Relaxed structures: SnSi4C5

In SnSi4C5, every Sn atom was replaced by Ge, Zr or Ta. Each began in the structure of SnSi4C5, and the atoms and the lattice relaxed within its symmetry.

TaSi4C5 (Imm2), relaxed in PBE (GPAW):
{"group": "Imm2", "cell": {"a": 3.132, "b": 16.074, "c": 4.477}, "sites": [["C", "2a", 0, 0, 0.0487], ["C", "4d", 0, 0.2, 0.9949], ["C", "4d", 0, 0.3883, 0.9895], ["Si", "4d", 0, 0.1043, 0.2534], ["Si", "4d", 0, 0.296, 0.2496], ["Ta", "2b", 0, 0.5, 0.2265]]}

GeSi4C5 (Imm2), held on the lattice of SnSi4C5, relaxed in PBE (GPAW):
{"group": "Imm2", "cell": {"a": 3.187, "b": 16.022, "c": 4.524}, "sites": [["C", "2a", 0, 0, 0.0216], ["C", "4d", 0, 0.2, 0.9965], ["C", "4d", 0, 0.3956, 0.9934], ["Ge", "2b", 0, 0.5, 0.2524], ["Si", "4d", 0, 0.1018, 0.2501], ["Si", "4d", 0, 0.2987, 0.248]]}
